Relaxed structures: TaN

The amount of S in TaN was varied, by putting it in place of one N atom in cells of 32 and 8 atoms. In each cell the atoms and the lattice relaxed.

S substituting for N in TaN (P63/mmc), 6.25% S, relaxed in PBE (VASP):
{"group": "P3m1", "cell": {"a": 5.923, "c": 11.837}, "sites": [["N", "1a", 0, 0, 0.1246], ["N", "1c", "2/3", "1/3", 0.6371], ["N", "1c", "2/3", "1/3", 0.8725], ["N", "3d", 0.0032, 0.5016, 0.1248], ["N", "3d", 0.1669, 0.3339, 0.872], ["N", "3d", 0.1676, 0.3352, 0.6297], ["N", "3d", 0.5004, 0.0008, 0.3696], ["S", "1a", 0, 0, 0.3764], ["Ta", "1b", "1/3", "2/3", 0.2496], ["Ta", "1b", "1/3", "2/3", 0.5001], ["Ta", "1b", "1/3", "2/3", 0.7506], ["Ta", "1b", "1/3", "2/3", 0.9989], ["Ta", "3d", 0.3317, 0.1658, 0.9982], ["Ta", "3d", 0.332, 0.166, 0.752], ["Ta", "3d", 0.3452, 0.1726, 0.2439], ["Ta", "3d", 0.3563, 0.1782, 0.5064]]}

S substituting for N in TaN (P63/mmc), 25% S, relaxed in PBE (VASP):
8
Lattice="2.9965 0 0 -1.4982 2.595 0 0 0 12.3482" pbc="T T T"
N 0 1.73 1.385
Ta 0 0 2.812
S 0 1.73 4.585
Ta 0 0 6.458
N 1.498 0.865 7.942
Ta 0 0 9.354
N 1.498 0.865 10.77
Ta 0 0 12.261
